Relaxed structures: HfZrCN

In HfZrCN, one N atom in 9 was replaced by S or Se. All runs used one cell of 36 atoms, in which the atoms and the lattice relaxed.

HfZrCN (P3m1), relaxed in LDA (VASP):
{"group": "P3m1", "cell": {"a": 3.168, "c": 5.451}, "sites": [["C", "1a", 0, 0, 0.5029], ["Hf", "1c", "2/3", "1/3", 0.7477], ["N", "1a", 0, 0, 0.9956], ["Zr", "1b", "1/3", "2/3", 0.2538]]}

S substituting for N in HfZrCN (P3m1), 1 in 9, relaxed in LDA (VASP):
{"group": "R3m", "cell": {"a": 9.573, "c": 16.515}, "sites": [["C", "3a", 0, 0, 0.1678], ["C", "3a", 0, 0, 0.501], ["C", "3a", 0, 0, 0.8345], ["C", "18c", 0.0028, 0.336, 0.1676], ["Hf", "9b", 0.0994, 0.5497, 0.5776], ["Hf", "9b", 0.1109, 0.2217, 0.5831], ["Hf", "9b", 0.111, 0.222, 0.2498], ["N", "3a", 0, 0, 0.3319], ["N", "3a", 0, 0, 0.6652], ["N", "18c", 0.0019, 0.3334, 0.3318], ["S", "3a", 0, 0, 0.9992], ["Zr", "9b", 0.2168, 0.4336, 0.7561], ["Zr", "9b", 0.2217, 0.1109, 0.4174], ["Zr", "9b", 0.2219, 0.111, 0.7507]]}

Se substituting for N in HfZrCN (P3m1), 1 in 9, relaxed in LDA (VASP):
{"group": "R3m", "cell": {"a": 9.603, "c": 16.577}, "sites": [["C", "3a", 0, 0, 0.1679], ["C", "3a", 0, 0, 0.501], ["C", "3a", 0, 0, 0.8345], ["C", "18c", 0.0043, 0.3374, 0.1676], ["Hf", "9b", 0.095, 0.5475, 0.5763], ["Hf", "9b", 0.1107, 0.2213, 0.5831], ["Hf", "9b", 0.1109, 0.2219, 0.2498], ["N", "3a", 0, 0, 0.332], ["N", "3a", 0, 0, 0.6651], ["N", "18c", 0.0026, 0.3334, 0.3318], ["Se", "3a", 0, 0, 0.9992], ["Zr", "9b", 0.2148, 0.4296, 0.7575], ["Zr", "9b", 0.2214, 0.1107, 0.4173], ["Zr", "9b", 0.2218, 0.1109, 0.7507]]}
